Crystal record: Ag2CoSiO4 (I-42m)

Ag2CoSiO4 was built from Cu2ZnSiS4 (I-42m) by replacing Cu by Ag, then replacing S by O, then replacing Zn by Co.

The geometry is from r2SCAN (our DFT code, 500 eV cutoff) under symmetry constraints. Values from PBEsol (our DFT code), the machine-learned potential SevenNet-0 and N12 (VASP) follow a separate relaxation.

Computing times, on virtual CPUs of a shared AMD EPYC server
Method | k-points | One run
r2SCAN (our DFT code) | 12×12×12 | 80 s on 4 CPUs
PBEsol (our DFT code) | 12×12×12 | 3.4 min on 1 CPU
N12 (VASP) | 12×12×12 | not given
r2SCAN+rVV10 (our DFT code) | 12×12×12 | 74 s on 2 CPUs
HSE06 (our DFT code) | 11×11×11 | 91 s on 16 CPUs
SevenNet-0 | n/a | under 1 s on 1 CPU
One run is the wall time to compute the 8-atom cell from scratch, at fixed geometry with those k-points, plus any analysis of its bands, orbitals and charges, which differs between methods.

r2SCAN often misses the gap of magnetic compounds like this one. N12 is a nonseparable gradient functional of the Minnesota family, fitted to molecules and solids. The density of states is a broadened average over interpolated bands, and can be 20% or more from the value at the Fermi level itself. Bulk Ag2CoSiO4 was computed with parallel spins. At its relaxed geometry under PBEsol, the lower of two antiparallel starts ends within 15 meV per magnetic atom, so the true order is left open.

Property | r2SCAN | PBEsol | SevenNet-0 | N12
Formation energy (eV/atom) | −1.437 | −1.160 | n/a | −1.176
Spin moment per atom (μB) | 0.38 | 0.39 | n/a | 0.38
Volume per atom (Å³) | 12.84 | 12.60 | 13.40 | 12.59
Bulk modulus (GPa) | n/a | n/a | 105 | n/a
Density of states at E_F (states/eV per atom) | 0.09 | 0.20 | n/a | 0.10
Highest phonon at Γ (cm⁻¹) | 865 | 831 | 776 | n/a

It has no band gap in r2SCAN, and the states at the Fermi level are mainly Co d.

At 0 K, r2SCAN finds no imaginary vibration at the zone centre.

The crystal is tetragonal (I-42m). Its primitive cell in POSCAR format:
Ag2CoSiO4
1.0
-2.1745 2.1745 5.4299
2.1745 -2.1745 5.4299
2.1745 2.1745 -5.4299
Si O Ag Co
1 4 2 1
Direct
0.5 0.5 0
0.1951 0.6319 0
0.3681 0.3681 0.5633
0.6319 0.1951 0
0.8049 0.8049 0.4367
0.25 0.75 0.5
0.75 0.25 0.5
0 0 0